Relaxed structures: HfTa7C8

One point defect at a time was put into HfTa7C8: Ta vacancy (site 1 of 5); Hf-on-Ta antisite (site 1 of 5). The perfect cell has 32 atoms. Its lattice was held, and the atoms relaxed.

HfTa7C8 (P2/m), relaxed in r2SCAN+SOC:
{"group": "P2/m", "cell": {"a": 5.486, "b": 3.168, "c": 10.507, "beta": 100.06}, "sites": [["C", "2m", 0.1202, 0, 0.3727], ["C", "2m", 0.3742, 0, 0.1241], ["C", "2n", 0.1246, 0.5, 0.8761], ["C", "2n", 0.3719, 0.5, 0.6289], ["Hf", "1g", 0.5, 0, 0.5], ["Ta", "1a", 0, 0, 0], ["Ta", "1e", 0.5, 0.5, 0], ["Ta", "1f", 0, 0.5, 0.5], ["Ta", "2m", 0.2498, 0, 0.7526], ["Ta", "2n", 0.2496, 0.5, 0.2486]]}

A neutral Ta vacancy (site 1 of 5) in HfTa7C8 (P2/m), 32-atom cell, relaxed in r2SCAN:
{"group": "C2/m", "cell": {"a": 10.975, "b": 6.34, "c": 10.973, "beta": 109.45}, "sites": [["C", "4i", 0.1254, 0.5, 0.877], ["C", "4i", 0.1255, 0.5, 0.3724], ["C", "4i", 0.1259, 0, 0.3715], ["C", "4i", 0.1281, 0, 0.8734], ["C", "8j", 0.1271, 0.2561, 0.1265], ["C", "8j", 0.1285, 0.2511, 0.6293], ["Hf", "2c", 0, 0, 0.5], ["Hf", "2d", 0, 0.5, 0.5], ["Ta", "2b", 0, 0.5, 0], ["Ta", "4e", 0.25, 0.25, 0], ["Ta", "4f", 0.25, 0.25, 0.5], ["Ta", "4i", 0.2437, 0, 0.2416], ["Ta", "4i", 0.249, 0, 0.7454], ["Ta", "8j", 0.0009, 0.2448, 0.7574]]}

A neutral Ta vacancy (site 1 of 5) in HfTa7C8 (P2/m), 32-atom cell, relaxed in PBEsol:
{"group": "C2/m", "cell": {"a": 10.917, "b": 6.308, "c": 10.915, "beta": 109.46}, "sites": [["C", "4i", 0.1254, 0.5, 0.8769], ["C", "4i", 0.1254, 0.5, 0.3723], ["C", "4i", 0.1259, 0, 0.3717], ["C", "4i", 0.1275, 0, 0.8743], ["C", "8j", 0.1264, 0.2548, 0.1256], ["C", "8j", 0.1285, 0.2511, 0.6294], ["Hf", "2c", 0, 0, 0.5], ["Hf", "2d", 0, 0.5, 0.5], ["Ta", "2b", 0, 0.5, 0], ["Ta", "4e", 0.25, 0.25, 0], ["Ta", "4f", 0.25, 0.25, 0.5], ["Ta", "4i", 0.2444, 0, 0.2422], ["Ta", "4i", 0.2492, 0, 0.7464], ["Ta", "8j", 0.0009, 0.2455, 0.7566]]}

A neutral Ta vacancy (site 1 of 5) in HfTa7C8 (P2/m), 32-atom cell, relaxed in r2SCAN+SOC:
{"group": "C2/m", "cell": {"a": 10.971, "b": 6.335, "c": 10.97, "beta": 109.43}, "sites": [["C", "4i", 0.1254, 0.5, 0.8769], ["C", "4i", 0.1254, 0.5, 0.3724], ["C", "4i", 0.1259, 0, 0.3716], ["C", "4i", 0.1281, 0, 0.8735], ["C", "8j", 0.1271, 0.256, 0.1265], ["C", "8j", 0.1285, 0.251, 0.6292], ["Hf", "2c", 0, 0, 0.5], ["Hf", "2d", 0, 0.5, 0.5], ["Ta", "2b", 0, 0.5, 0], ["Ta", "4e", 0.25, 0.25, 0], ["Ta", "4f", 0.25, 0.25, 0.5], ["Ta", "4i", 0.2438, 0, 0.2415], ["Ta", "4i", 0.249, 0, 0.7452], ["Ta", "8j", 0.001, 0.2448, 0.7575]]}

A neutral Hf-on-Ta antisite (site 1 of 5) in HfTa7C8 (P2/m), 32-atom cell, relaxed in r2SCAN:
{"group": "C2/m", "cell": {"a": 10.975, "b": 6.34, "c": 10.973, "beta": 109.45}, "sites": [["C", "4i", 0.1249, 0.5, 0.8755], ["C", "4i", 0.1262, 0.5, 0.3732], ["C", "4i", 0.1264, 0, 0.373], ["C", "4i", 0.1265, 0, 0.874], ["C", "8j", 0.1259, 0.253, 0.1258], ["C", "8j", 0.1282, 0.2505, 0.6284], ["Hf", "2a", 0, 0, 0], ["Hf", "2c", 0, 0, 0.5], ["Hf", "2d", 0, 0.5, 0.5], ["Ta", "2b", 0, 0.5, 0], ["Ta", "4e", 0.25, 0.25, 0], ["Ta", "4f", 0.25, 0.25, 0.5], ["Ta", "4i", 0.2491, 0, 0.2482], ["Ta", "4i", 0.2491, 0.5, 0.2491], ["Ta", "8j", 0.0003, 0.2504, 0.7507]]}

A neutral Hf-on-Ta antisite (site 1 of 5) in HfTa7C8 (P2/m), 32-atom cell, relaxed in PBEsol:
{"group": "C2/m", "cell": {"a": 10.917, "b": 6.308, "c": 10.915, "beta": 109.46}, "sites": [["C", "4i", 0.1249, 0.5, 0.8755], ["C", "4i", 0.1262, 0.5, 0.3733], ["C", "4i", 0.1264, 0, 0.373], ["C", "4i", 0.1265, 0, 0.8739], ["C", "8j", 0.1259, 0.253, 0.1258], ["C", "8j", 0.1281, 0.2504, 0.6284], ["Hf", "2a", 0, 0, 0], ["Hf", "2c", 0, 0, 0.5], ["Hf", "2d", 0, 0.5, 0.5], ["Ta", "2b", 0, 0.5, 0], ["Ta", "4e", 0.25, 0.25, 0], ["Ta", "4f", 0.25, 0.25, 0.5], ["Ta", "4i", 0.2492, 0, 0.2481], ["Ta", "4i", 0.2493, 0.5, 0.2492], ["Ta", "8j", 0.0003, 0.2503, 0.7506]]}

A neutral Hf-on-Ta antisite (site 1 of 5) in HfTa7C8 (P2/m), 32-atom cell, relaxed in r2SCAN+SOC:
{"group": "C2/m", "cell": {"a": 10.971, "b": 6.335, "c": 10.97, "beta": 109.43}, "sites": [["C", "4i", 0.1249, 0.5, 0.8755], ["C", "4i", 0.1262, 0.5, 0.3732], ["C", "4i", 0.1264, 0, 0.373], ["C", "4i", 0.1265, 0, 0.874], ["C", "8j", 0.1259, 0.253, 0.1258], ["C", "8j", 0.1282, 0.2505, 0.6283], ["Hf", "2a", 0, 0, 0], ["Hf", "2c", 0, 0, 0.5], ["Hf", "2d", 0, 0.5, 0.5], ["Ta", "2b", 0, 0.5, 0], ["Ta", "4e", 0.25, 0.25, 0], ["Ta", "4f", 0.25, 0.25, 0.5], ["Ta", "4i", 0.2492, 0, 0.2481], ["Ta", "4i", 0.2492, 0.5, 0.249], ["Ta", "8j", 0.0003, 0.2504, 0.7507]]}
